Trigonal Y4Ru2NiGa from first principles

This crystal was derived from Sc4Ru2NiGa (R-3m) by replacing Sc by Y.

Method
r2SCAN: meta-GGA DFT (VASP), gave the structure
PBEsol: plane-wave DFT (GPAW), relaxed for itself
SevenNet-0: machine-learned potential, relaxed for itself

Computing times, on virtual CPUs of a shared AMD EPYC server
Method | k-points | One run
r2SCAN (VASP) | 9×9×9 | not given
PBEsol (GPAW) | 9×9×9 | 4.1 min on 8 CPUs
SevenNet-0 | n/a | under 1 s on 1 CPU
One run is the wall time to compute the 8-atom cell from scratch, at fixed geometry with those k-points, plus any analysis of its bands, orbitals and charges, which differs between methods.

The properties listed below are for a state with no moment on Ni. The density of states is a broadened average over interpolated bands, and can be 20% or more from the value at the Fermi level itself.

Properties
Property | Method and value
Formation energy (eV/atom) | r2SCAN gives −0.431, PBEsol gives −0.382, SevenNet-0 gives −0.421
Volume per atom (Å³) | r2SCAN gives 20.24, PBEsol gives 19.58, SevenNet-0 gives 20.42
Bulk modulus (GPa) | SevenNet-0 gives 88
Density of states at E_F (states/eV per atom) | r2SCAN gives 0.57, PBEsol gives 0.63

It has no band gap in r2SCAN.

Stability
At 0 K, SevenNet-0 finds no imaginary vibration in a supercell of 64 atoms.

Structure
data_Y4Ru2NiGa
_symmetry_space_group_name_H-M 'R-3m'
_symmetry_Int_Tables_number 166
_cell_length_a 4.854
_cell_length_b 4.854
_cell_length_c 23.81
_cell_angle_alpha 90
_cell_angle_beta 90
_cell_angle_gamma 120
loop_
_atom_site_label
_atom_site_fract_x
_atom_site_fract_y
_atom_site_fract_z
Y1 0 0 0.1214
Y2 0 0 0.3721
Ni1 0 0 0
Ga1 0 0 0.5
Ru1 0 0 0.2491